Trigonal Li4Rh2HgSi from first principles

The starting structure is that of Li2RhGa (F-43m), with Ga replaced by equal parts of Hg and Si in one ordered arrangement.

How was it computed?
We optimised the atoms and lattice with plane-wave LDA in VASP, keeping the symmetry. For comparison we relaxed it with the machine-learned potential PET-OMAD-S.

Computing times, on virtual CPUs of a shared server
Method | k-points | One run
LDA (VASP) | 10×10×10 | 3.6 min on 1 CPU
r2SCAN (VASP) | 10×10×10 | 4.5 min on 4 CPUs
PET-OMAD-S | n/a | under 1 s on 1 CPU
One run is the wall time to compute the 8-atom cell from scratch, at fixed geometry with those k-points, plus any analysis of its bands, orbitals and charges, which differs between methods.

The density of states is a broadened average over interpolated bands, and can be 20% or more from the value at the Fermi level itself.

What does the calculation predict?
Method | Formation energy (eV/atom) | Volume per atom (Å³) | Bulk modulus (GPa) | Density of states at E_F (states/eV per atom)
LDA | −0.455 | 13.04 | n/a | 0.38
PET-OMAD-S | −0.416 | 13.41 | 89 | n/a

It has no band gap in LDA.

What is known of its stability?
At 0 K, PET-OMAD-S finds no imaginary vibration in a supercell of 32 atoms.

Where are the atoms?
The crystal is trigonal (R3m). Its primitive cell in POSCAR format:
Li4Rh2HgSi
1.0
2.0816 3.6055 0
4.1633 0 0
-2.0816 -1.2018 -6.9473
Li Si Rh Hg
4 1 2 1
Direct
0.7509 0.7509 0.2526
0.3667 0.3667 0.1002
0.2467 0.2467 0.7402
0.8771 0.8771 0.6314
0.1296 0.1296 0.3888
0.0197 0.0197 0.0592
0.4867 0.4867 0.46
0.6226 0.6226 0.8677